Relaxed structures: Sc5HfN6

Films of Sc5HfN6 with (010) faces were cut to different thicknesses. Each has the bulk's composition, and bare surfaces. Indices refer to the conventional cell of the ordered crystal (C2/m). On the cubic axes of the simpler crystal in which Sc and Hf aren't told apart, (010) is of the type {110}. The in-plane lattice was held at the bulk's, and all atoms relaxed.

The (010) surface of Sc5HfN6 (C2/m), 4.7 Å film, relaxed in r2SCAN:
12
Lattice="5.5104 -0.0002 0 -1.8379 5.1964 0 0 0 16.1794" pbc="T T F"
Sc 0 0 6.58
N 3.662 1.283 6.594
Sc 1.836 2.598 6.58
N 0.011 3.914 6.594
Hf 2.755 0 8.09
N 0.931 1.29 8.09
Sc -0.919 2.598 8.09
N 2.741 3.906 8.09
Sc 0 0 9.6
N 3.662 1.283 9.586
Sc 1.836 2.598 9.6
N 0.011 3.914 9.586

The (010) surface of Sc5HfN6 (C2/m), 4.7 Å film, relaxed in PBEsol:
12
Lattice="5.4729 0 0 -1.8252 5.1612 0 0 0 16.1794" pbc="T T F"
Sc 0 0 6.588
N 3.639 1.276 6.595
Sc 1.824 2.581 6.588
N 0.009 3.885 6.595
Hf 2.736 0 8.09
N 0.922 1.283 8.09
Sc -0.913 2.581 8.09
N 2.726 3.878 8.09
Sc 0 0 9.591
N 3.639 1.276 9.584
Sc 1.824 2.581 9.591
N 0.009 3.885 9.584

The (010) surface of Sc5HfN6 (C2/m), 9.5 Å film, relaxed in r2SCAN:
24
Lattice="5.5104 -0.0002 0 -1.8379 5.1964 0 0 0 20.9177" pbc="T T F"
Sc 0 0 6.613
N 3.664 1.286 6.606
Sc 1.836 2.598 6.611
N 0.009 3.911 6.606
Hf 2.755 0 7.987
N 0.934 1.288 7.982
Sc -0.919 2.598 8.001
N 2.738 3.908 7.982
Sc 0 0 9.732
N 3.668 1.286 9.687
Sc 1.836 2.598 9.72
N 0.005 3.91 9.687
Sc 2.755 0 11.198
N 0.923 1.312 11.23
Sc -0.919 2.598 11.186
N 2.749 3.885 11.23
Sc 0 0 12.917
N 3.657 1.31 12.936
Hf 1.836 2.598 12.93
N 0.015 3.886 12.936
Sc 2.755 0 14.307
N 0.928 1.312 14.312
Sc -0.919 2.598 14.305
N 2.745 3.884 14.312

The (010) surface of Sc5HfN6 (C2/m), 9.5 Å film, relaxed in PBEsol:
24
Lattice="5.4729 0 0 -1.8252 5.1612 0 0 0 20.9177" pbc="T T F"
Sc 0 0 6.638
N 3.641 1.279 6.622
Sc 1.824 2.581 6.636
N 0.007 3.882 6.622
Hf 2.736 0 8.014
N 0.924 1.281 8.004
Sc -0.913 2.581 8.024
N 2.723 3.88 8.004
Sc 0 0 9.732
N 3.644 1.279 9.692
Sc 1.824 2.581 9.721
N 0.004 3.882 9.692
Sc 2.736 0 11.197
N 0.917 1.301 11.226
Sc -0.913 2.581 11.186
N 2.731 3.86 11.226
Sc 0 0 12.893
N 3.636 1.299 12.913
Hf 1.824 2.581 12.904
N 0.012 3.862 12.913
Sc 2.736 0 14.281
N 0.92 1.301 14.296
Sc -0.913 2.581 14.28
N 2.728 3.86 14.296

The (010) surface of Sc5HfN6 (C2/m), 14.2 Å film, relaxed in r2SCAN:
36
Lattice="5.5104 -0.0002 0 -1.8379 5.1964 0 0 0 25.6561" pbc="T T F"
Sc 0 0 6.595
N 3.665 1.285 6.585
Sc 1.836 2.598 6.592
N 0.008 3.911 6.585
Hf 2.755 0 7.981
N 0.935 1.288 7.973
Sc -0.919 2.598 7.993
N 2.738 3.908 7.973
Sc 0 0 9.708
N 3.667 1.285 9.652
Sc 1.836 2.598 9.689
N 0.006 3.911 9.652
Sc 2.755 0 11.23
N 0.925 1.313 11.241
Sc -0.919 2.598 11.221
N 2.748 3.884 11.241
Sc 0 0 12.828
N 3.649 1.318 12.828
Hf 1.836 2.598 12.828
N 0.023 3.878 12.828
Sc 2.755 0 14.426
N 0.925 1.313 14.415
Sc -0.919 2.598 14.435
N 2.748 3.884 14.415
Sc 0 0 15.948
N 3.667 1.285 16.004
Sc 1.836 2.598 15.967
N 0.006 3.911 16.004
Hf 2.755 0 17.675
N 0.935 1.288 17.683
Sc -0.919 2.598 17.663
N 2.738 3.908 17.683
Sc 0 0 19.061
N 3.665 1.285 19.071
Sc 1.836 2.598 19.064
N 0.008 3.911 19.071

The (010) surface of Sc5HfN6 (C2/m), 14.2 Å film, relaxed in PBEsol:
36
Lattice="5.4729 0 0 -1.8252 5.1612 0 0 0 25.6561" pbc="T T F"
Sc 0 0 6.635
N 3.642 1.278 6.618
Sc 1.824 2.581 6.632
N 0.006 3.883 6.618
Hf 2.736 0 8.023
N 0.925 1.282 8.009
Sc -0.913 2.581 8.032
N 2.723 3.879 8.009
Sc 0 0 9.728
N 3.643 1.278 9.675
Sc 1.824 2.581 9.709
N 0.005 3.883 9.675
Sc 2.736 0 11.243
N 0.917 1.301 11.249
Sc -0.913 2.581 11.235
N 2.731 3.86 11.249
Sc 0 0 12.828
N 3.629 1.306 12.828
Hf 1.824 2.581 12.828
N 0.019 3.855 12.828
Sc 2.736 0 14.413
N 0.917 1.301 14.407
Sc -0.913 2.581 14.421
N 2.731 3.86 14.407
Sc 0 0 15.929
Sc 1.824 2.581 15.947
N 3.643 1.278 15.982
N 0.005 3.883 15.982
Hf 2.736 0 17.633
N 0.925 1.282 17.647
Sc -0.913 2.581 17.624
N 2.723 3.879 17.647
Sc 0 0 19.021
N 3.642 1.278 19.038
Sc 1.824 2.581 19.024
N 0.006 3.883 19.038
